Relaxed structures: TaWSe4

One point defect at a time was put into TaWSe4: W-on-Se antisite (next to 3 W); Se interstitial; F interstitial. The perfect cell has 24 atoms. Its lattice was held, and the atoms relaxed.

TaWSe4 (P-6m2), relaxed in r2SCAN+rVV10 (VASP):
{"group": "P-6m2", "cell": {"a": 3.382, "c": 13.056}, "sites": [["Se", "2g", 0, 0, 0.3708], ["Se", "2i", "2/3", "1/3", 0.1256], ["Ta", "1f", "2/3", "1/3", 0.5], ["W", "1a", 0, 0, 0]]}

A neutral W-on-Se antisite (next to 3 W) in TaWSe4 (P-6m2), 24-atom cell, relaxed in r2SCAN+rVV10 (VASP):
{"group": "P3m1", "cell": {"a": 6.764, "c": 13.056}, "sites": [["Se", "1a", 0, 0, 0.8798], ["Se", "1b", "1/3", "2/3", 0.3585], ["Se", "1b", "1/3", "2/3", 0.619], ["Se", "3d", 0.001, 0.5005, 0.8848], ["Se", "3d", 0.006, 0.503, 0.136], ["Se", "3d", 0.3295, 0.1648, 0.3584], ["Se", "3d", 0.3353, 0.1676, 0.6169], ["Ta", "1a", 0, 0, 0.4909], ["Ta", "3d", 0.0048, 0.5024, 0.4879], ["W", "1a", 0, 0, 0.1496], ["W", "1b", "1/3", "2/3", 0.0081], ["W", "3d", 0.3174, 0.1587, 0.0139]]}

A neutral Se interstitial in TaWSe4 (P-6m2), 24-atom cell, relaxed in r2SCAN+rVV10 (VASP) (doubtful: the cells may differ in a second way, such as a distortion that only some of them made, so their differences needn't come from the stated change):
25
Lattice="6.7643 0 0 -3.3822 5.8581 0 0 0 13.0561" pbc="T T T"
Se 5.785 0.572 1.184
Se 2.491 0.547 1.309
Se 4.16 3.438 1.309
Se 0.791 3.456 1.352
Se -3.151 5.732 3.303
Se -0.821 2.418 5.056
Se 2.553 2.438 5.051
Se 0.884 5.371 5.056
Se -2.493 5.352 5.423
Ta 4.248 1.46 6.739
Ta 0.882 1.601 6.841
Ta -0.661 4.294 6.824
Ta 2.443 4.304 6.841
Se -2.495 5.353 8.366
Se -0.853 2.405 8.484
Se 2.606 2.408 8.493
Se 0.879 5.405 8.484
Se 2.448 0.509 11.103
Se 5.864 0.527 11.11
Se 0.778 3.463 11.122
Se 4.171 3.494 11.103
W 0.797 1.524 12.726
W 4.124 1.531 12.666
W 2.467 4.416 12.726
W -0.905 4.435 12.753

A neutral Se interstitial in TaWSe4 (P-6m2), 24-atom cell, relaxed in rev-vdW-DF2 (Quantum ESPRESSO) (doubtful: the cells may differ in a second way, such as a distortion that only some of them made, so their differences needn't come from the stated change):
25
Lattice="6.7499 0 0 -3.3749 5.8456 0 0 0 12.9916" pbc="T T T"
Se 5.748 0.586 1.183
Se 2.468 0.552 1.329
Se 4.137 3.443 1.329
Se 0.777 3.455 1.372
Se -3.166 5.732 3.273
Se -0.802 2.402 5.004
Se 2.56 2.426 5.005
Se 0.9 5.349 5.004
Se -2.457 5.323 5.395
Ta 4.258 1.446 6.707
Ta 0.892 1.587 6.811
Ta -0.638 4.272 6.798
Ta 2.453 4.29 6.811
Se -2.473 5.332 8.349
Se -0.837 2.391 8.471
Se 2.612 2.396 8.474
Se 0.892 5.385 8.471
Se 2.427 0.512 11.021
Se 5.836 0.534 11.034
Se 0.764 3.463 11.039
Se 4.151 3.498 11.021
W 4.092 1.541 12.598
W 0.785 1.531 12.66
W -0.914 4.432 12.689
W 2.448 4.41 12.66

A neutral F interstitial in TaWSe4 (P-6m2), 24-atom cell, relaxed in r2SCAN+rVV10 (VASP):
25
Lattice="6.7643 0 0 -3.3822 5.8581 0 0 0 13.0561" pbc="T T T"
Se 3.315 3.86 1.539
Se 1.623 0.95 1.557
Se 5.006 0.95 1.557
Se -0.068 3.882 1.559
Se -2.262 5.01 4.58
Se 2.127 5.01 4.58
Se 3.315 1.976 4.792
Se -0.068 2.186 4.802
F -0.068 5.496 5.982
Ta 1.526 1.007 6.475
Ta 5.103 1.007 6.475
Ta 3.315 3.793 6.608
Ta -0.068 3.644 6.805
Se 3.315 1.81 8.192
Se -1.808 4.818 8.242
Se 1.673 4.818 8.242
Se -0.068 1.784 8.382
Se 1.624 0.943 11.337
Se 5.005 0.943 11.337
Se -0.068 3.878 11.338
Se 3.315 3.871 11.33
W -0.068 1.925 12.973
W 3.315 1.916 12.968
W -1.76 4.851 12.972
W 1.625 4.851 12.972

A neutral F interstitial in TaWSe4 (P-6m2), 24-atom cell, relaxed in rev-vdW-DF2 (Quantum ESPRESSO):
25
Lattice="6.7499 0 0 -3.3749 5.8456 0 0 0 12.9916" pbc="T T T"
Se 1.62 0.945 1.574
Se 4.995 0.945 1.574
Se 3.307 3.847 1.555
Se -0.067 3.871 1.577
Se -2.239 4.998 4.538
Se 2.104 4.998 4.538
Se 3.307 1.979 4.746
Se -0.068 2.178 4.747
F -0.067 5.496 5.945
Ta 1.523 1.002 6.445
Ta 5.092 1.002 6.445
Ta 3.307 3.799 6.573
Ta -0.068 3.633 6.765
Se 3.307 1.816 8.174
Se -1.799 4.813 8.229
Se 1.664 4.813 8.229
Se -0.067 1.781 8.363
Se 3.307 3.859 11.249
Se 1.62 0.937 11.257
Se 4.995 0.937 11.257
Se -0.067 3.867 11.258
W -0.067 1.917 12.91
W 3.307 1.908 12.903
W -1.757 4.838 12.909
W 1.622 4.838 12.909
